Crystal record: HfTa2SnSe8 (P2/m)

The starting structure is that of SnSe2 (P-3m1), with 1/2 of the Sn replaced by Ta and 1/4 of the Sn replaced by Hf in one ordered arrangement.

r2SCAN+D3(BJ): meta-GGA DFT (our DFT code), gave the structure
HSE06+D3(BJ): hybrid DFT (our DFT code), at the r2SCAN+D3(BJ) geometry
rVV10: plane-wave DFT (our DFT code), relaxed for itself
LDA: plane-wave DFT (VASP), at the r2SCAN+D3(BJ) geometry

Computing times, on virtual CPUs of a shared AMD EPYC server
Method | k-points | One run
r2SCAN+D3(BJ) (our DFT code) | 4×9×4 | 2.3 min on 2 CPUs
r2SCAN+D3(BJ) (VASP) | 4×9×4 | not given
rVV10 (our DFT code) | 4×9×4 | 1.9 min on 1 CPU
LDA (VASP) | 4×9×4 | not given
MS1 (VASP) | 4×9×4 | not given
r2SCAN+rVV10 (our DFT code) | 4×9×4 | 90 s on 2 CPUs
HSE06+D3(BJ) (our DFT code) | 4×9×4 | 2 min on 12 CPUs
One run is the wall time to compute the 12-atom cell from scratch, at fixed geometry with those k-points, plus any analysis of its bands, orbitals and charges, which differs between methods.

HSE06+D3(BJ) tends to make a metal's bands too wide and its moments too large, so a GGA is often nearer to measurement. The density of states is a broadened average over interpolated bands, and can be 20% or more from the value at the Fermi level itself. The k-mesh alone can make changes of about 3% in the density of states, so its trend here is hardly resolved.

data_HfTa2SnSe8
_symmetry_space_group_name_H-M 'P2/m'
_symmetry_Int_Tables_number 10
_cell_length_a 8.921
_cell_length_b 3.648
_cell_length_c 9.109
_cell_angle_alpha 90
_cell_angle_beta 94.22
_cell_angle_gamma 90
loop_
_atom_site_label
_atom_site_fract_x
_atom_site_fract_y
_atom_site_fract_z
Se1 0.474 0.5 0.2694
Se2 0.7064 0 0.0363
Se3 0.0444 0.5 0.2094
Se4 0.1962 0 0.5587
Sn1 0.5 0 0.5
Hf1 0 0 0
Ta1 0.7503 0.5 0.241

Formation energy (eV/atom): r2SCAN+D3(BJ) gives −0.936, rVV10 gives −0.758
Volume per atom (Å³): r2SCAN+D3(BJ) gives 24.63, rVV10 gives 25.66
Bulk modulus (GPa): rVV10 gives 31
Density of states within 0.4 eV of E_F (states/eV per atom): r2SCAN+D3(BJ) gives 0.22, HSE06+D3(BJ) gives 0.17, rVV10 gives 0.23, LDA gives 0.27

It has no band gap in r2SCAN+D3(BJ), and the states at the Fermi level are mainly Ta d and Se p. It has none in HSE06+D3(BJ) either.

At 0 K, rVV10 finds no imaginary vibration at the zone centre.